Relaxed structures: Ga3AlAs3Sb

Biaxial strain was applied to Ga3AlAs3Sb in the (10-10) plane. Positive strain is tensile. Indices refer to the conventional cell of the ordered crystal (P3m1). The atoms and the rest of the lattice relaxed, so that the only stress is the imposed one.

Ga3AlAs3Sb (P3m1), -2.4% biaxial strain in the (10-10) plane, relaxed in PBEsol (VASP):
{"group": "Cm", "cell": {"a": 7.188, "b": 3.983, "c": 13.15, "beta": 90.01}, "sites": [["Al", "2a", 0.3329, 0, 0.5126], ["As", "2a", 0.1604, 0.5, 0.9387], ["As", "2a", 0.3389, 0, 0.6969], ["As", "2a", 0.3397, 0, 0.1802], ["Ga", "2a", 0.1682, 0.5, 0.7541], ["Ga", "2a", 0.1692, 0.5, 0.2364], ["Ga", "2a", 0.331, 0, 0.9953], ["Sb", "2a", 0.1596, 0.5, 0.4339]]}

Ga3AlAs3Sb (P3m1), -1.2% biaxial strain in the (10-10) plane, relaxed in PBEsol (VASP):
{"group": "Cm", "cell": {"a": 7.131, "b": 4.032, "c": 13.311, "beta": 90.01}, "sites": [["Al", "2a", 0.3343, 0, 0.4872], ["As", "2a", 0.1639, 0.5, 0.0618], ["As", "2a", 0.3357, 0, 0.8202], ["As", "2a", 0.3358, 0, 0.3037], ["Ga", "2a", 0.167, 0.5, 0.2456], ["Ga", "2a", 0.167, 0.5, 0.7631], ["Ga", "2a", 0.3326, 0, 0.0042], ["Sb", "2a", 0.1637, 0.5, 0.5663]]}

Ga3AlAs3Sb (P3m1), +1.2% biaxial strain in the (10-10) plane, relaxed in PBEsol (VASP):
{"group": "Cm", "cell": {"a": 7.01, "b": 4.13, "c": 13.635, "beta": 90.03}, "sites": [["Al", "2a", 0.1679, 0.5, 0.4867], ["As", "2a", 0.1686, 0.5, 0.8209], ["As", "2a", 0.1692, 0.5, 0.3046], ["As", "2a", 0.3307, 0, 0.0627], ["Ga", "2a", 0.1659, 0.5, 0.0035], ["Ga", "2a", 0.3333, 0, 0.7621], ["Ga", "2a", 0.3338, 0, 0.245], ["Sb", "2a", 0.3306, 0, 0.5664]]}

Ga3AlAs3Sb (P3m1), +2.4% biaxial strain in the (10-10) plane, relaxed in PBEsol (VASP):
{"group": "Cm", "cell": {"a": 6.965, "b": 4.179, "c": 13.796, "beta": 90.03}, "sites": [["Al", "2a", 0.1679, 0.5, 0.4866], ["As", "2a", 0.1709, 0.5, 0.8212], ["As", "2a", 0.1714, 0.5, 0.305], ["As", "2a", 0.3284, 0, 0.063], ["Ga", "2a", 0.1653, 0.5, 0.0033], ["Ga", "2a", 0.3339, 0, 0.7617], ["Ga", "2a", 0.3343, 0, 0.2448], ["Sb", "2a", 0.3279, 0, 0.5664]]}

Ga3AlAs3Sb (P3m1), +2.4% biaxial strain in the (10-10) plane, other dimensions held, relaxed in PBEsol (VASP):
{"group": "Cm", "cell": {"a": 7.069, "b": 4.179, "c": 13.796, "beta": 90.0}, "sites": [["Al", "2a", 0.3322, 0, 0.4869], ["As", "2a", 0.1696, 0.5, 0.0628], ["As", "2a", 0.3305, 0, 0.3049], ["As", "2a", 0.3311, 0, 0.821], ["Ga", "2a", 0.166, 0.5, 0.245], ["Ga", "2a", 0.1664, 0.5, 0.7619], ["Ga", "2a", 0.3343, 0, 0.0036], ["Sb", "2a", 0.17, 0.5, 0.5659]]}
